Sr2HfSnS6 (P-3m1)

Sr2HfSnS6 was derived from Sr2TiSnS6 (P-3m1; itself made from BaTiS3 by substitution) by replacing Ti by Hf.

VASP relaxed the cell in PBEsol, with PBE PAW potentials (S, Sr_sv, Sn_d, Hf_pv), a 500 eV cutoff, Gaussian smearing of 0.1 eV. That geometry also served for the hybrid HSE06 (VASP) and mBJ (VASP). A copy was also relaxed with the machine-learned potential MACE-MPA-0.

Computing times, on virtual CPUs of a shared server
Method | k-points | One run
PBEsol (VASP) | 6×6×6 | 2 min on 2 CPUs
mBJ (VASP) | 6×6×6 | 5.4 min on 2 CPUs
HSE06 (VASP) | 3×3×3 | 6 min on 4 CPUs
MACE-MPA-0 | n/a | under 1 s on 1 CPU
One run is the wall time to compute the 10-atom cell from scratch, at fixed geometry with those k-points, plus any analysis of its bands, orbitals and charges, which differs between methods.

A machine-learned potential finds that this structure, once disturbed, distorts and gains at least 79 meV per atom. The formation energy's elemental references include the S8 molecule. In PBEsol, the conduction edge lies off the points of symmetry and was only roughly located, which at times puts the electron mass 10% or more off.

Band gap (eV): PBEsol gives 0.53, HSE06 gives 1.48, mBJ gives 1.56
Formation energy (eV/atom): PBEsol gives −1.343, MACE-MPA-0 gives −1.299
Volume per atom (Å³): PBEsol gives 23.70, MACE-MPA-0 gives 25.62
Harmonic-mean electron mass (m_e): PBEsol gives 0.385, mBJ gives 0.433
Harmonic-mean hole mass (m_e): PBEsol gives 0.59, mBJ gives 0.71

In PBEsol the gap is indirect; the valence edge is mainly S p; the conduction edge is mainly Sn s and S p.

At 0 K, MACE-MPA-0 finds it unstable against strain.

data_Sr2HfSnS6
_symmetry_space_group_name_H-M 'P-3m1'
_symmetry_Int_Tables_number 164
_cell_length_a 6.725
_cell_length_b 6.725
_cell_length_c 6.051
_cell_angle_alpha 90
_cell_angle_beta 90
_cell_angle_gamma 120
loop_
_atom_site_label
_atom_site_fract_x
_atom_site_fract_y
_atom_site_fract_z
S1 0.1739 0.3478 0.2523
Hf1 0 0 0
Sr1 0.6667 0.3333 0.3249
Sn1 0 0 0.5